Relaxed structures: Ca2Ir4CuGe3

In Ca2Ir4CuGe3, one Ge atom in 9 (4-fold site) was replaced by Al or Si. All runs used one cell of 30 atoms, in which the atoms and the lattice relaxed.

Ca2Ir4CuGe3 (C222), relaxed in r2SCAN (VASP):
{"group": "C222", "cell": {"a": 5.889, "b": 5.891, "c": 10.186}, "sites": [["Ca", "4k", 0.25, 0.25, 0.2545], ["Cu", "2c", 0, 0.5, 0.5], ["Ge", "2d", 0, 0, 0.5], ["Ge", "4k", 0.25, 0.25, 0.8701], ["Ir", "2a", 0, 0, 0], ["Ir", "2b", 0, 0.5, 0], ["Ir", "4k", 0.25, 0.25, 0.6329]]}

Ca2Ir4CuGe3 (C222), relaxed in PBEsol (VASP):
{"group": "C222", "cell": {"a": 5.835, "b": 5.837, "c": 10.228}, "sites": [["Ca", "4k", 0.25, 0.25, 0.2548], ["Cu", "2c", 0, 0.5, 0.5], ["Ge", "2d", 0, 0, 0.5], ["Ge", "4k", 0.25, 0.25, 0.8691], ["Ir", "2a", 0, 0, 0], ["Ir", "2b", 0, 0.5, 0], ["Ir", "4k", 0.25, 0.25, 0.6337]]}

Al substituting for Ge (4-fold site) in Ca2Ir4CuGe3 (C222), 1 in 9, relaxed in r2SCAN (VASP):
{"group": "C222", "cell": {"a": 5.873, "b": 17.619, "c": 10.243}, "sites": [["Al", "2d", 0, 0, 0.5], ["Ca", "4k", 0.25, 0.25, 0.7456], ["Ca", "8l", 0.2488, 0.0833, 0.2533], ["Cu", "2c", 0, 0.5, 0.5], ["Cu", "4h", 0, 0.1638, 0.5], ["Ge", "4h", 0, 0.3333, 0.5], ["Ge", "4k", 0.25, 0.25, 0.131], ["Ge", "8l", 0.2497, 0.0834, 0.8708], ["Ir", "2a", 0, 0, 0], ["Ir", "2b", 0, 0.5, 0], ["Ir", "4g", 0, 0.167, 0], ["Ir", "4g", 0, 0.3331, 0], ["Ir", "4k", 0.25, 0.25, 0.3677], ["Ir", "8l", 0.2453, 0.4162, 0.6354]]}

Al substituting for Ge (4-fold site) in Ca2Ir4CuGe3 (C222), 1 in 9, relaxed in PBEsol (VASP):
{"group": "C222", "cell": {"a": 5.818, "b": 17.456, "c": 10.285}, "sites": [["Al", "2d", 0, 0, 0.5], ["Ca", "4k", 0.25, 0.25, 0.7446], ["Ca", "8l", 0.2486, 0.0832, 0.2536], ["Cu", "2c", 0, 0.5, 0.5], ["Cu", "4h", 0, 0.1636, 0.5], ["Ge", "4h", 0, 0.3335, 0.5], ["Ge", "4k", 0.25, 0.25, 0.1325], ["Ge", "8l", 0.2497, 0.0835, 0.87], ["Ir", "2a", 0, 0, 0], ["Ir", "2b", 0, 0.5, 0], ["Ir", "4g", 0, 0.1672, 0], ["Ir", "4g", 0, 0.3329, 0], ["Ir", "4k", 0.25, 0.25, 0.3673], ["Ir", "8l", 0.2449, 0.4162, 0.6365]]}

Si substituting for Ge (4-fold site) in Ca2Ir4CuGe3 (C222), 1 in 9, relaxed in r2SCAN (VASP):
{"group": "C222", "cell": {"a": 5.885, "b": 17.661, "c": 10.145}, "sites": [["Ca", "4k", 0.25, 0.25, 0.7448], ["Ca", "8l", 0.249, 0.4166, 0.2548], ["Cu", "2c", 0, 0.5, 0.5], ["Cu", "4h", 0, 0.1667, 0.5], ["Ge", "4h", 0, 0.335, 0.5], ["Ge", "4k", 0.25, 0.25, 0.1304], ["Ge", "8l", 0.2492, 0.0831, 0.8691], ["Ir", "2a", 0, 0, 0], ["Ir", "2b", 0, 0.5, 0], ["Ir", "4g", 0, 0.1666, 0], ["Ir", "4g", 0, 0.3336, 0], ["Ir", "4k", 0.25, 0.25, 0.3682], ["Ir", "8l", 0.2415, 0.0805, 0.63], ["Si", "2d", 0, 0, 0.5]]}

Si substituting for Ge (4-fold site) in Ca2Ir4CuGe3 (C222), 1 in 9, relaxed in PBEsol (VASP):
{"group": "C222", "cell": {"a": 5.834, "b": 17.509, "c": 10.177}, "sites": [["Ca", "4k", 0.25, 0.25, 0.7446], ["Ca", "8l", 0.249, 0.4166, 0.2552], ["Cu", "2c", 0, 0.5, 0.5], ["Cu", "4h", 0, 0.1668, 0.5], ["Ge", "4h", 0, 0.3349, 0.5], ["Ge", "4k", 0.25, 0.25, 0.1311], ["Ge", "8l", 0.2493, 0.0831, 0.8681], ["Ir", "2a", 0, 0, 0], ["Ir", "2b", 0, 0.5, 0], ["Ir", "4g", 0, 0.1665, 0], ["Ir", "4g", 0, 0.3336, 0], ["Ir", "4k", 0.25, 0.25, 0.3673], ["Ir", "8l", 0.2416, 0.0807, 0.6307], ["Si", "2d", 0, 0, 0.5]]}
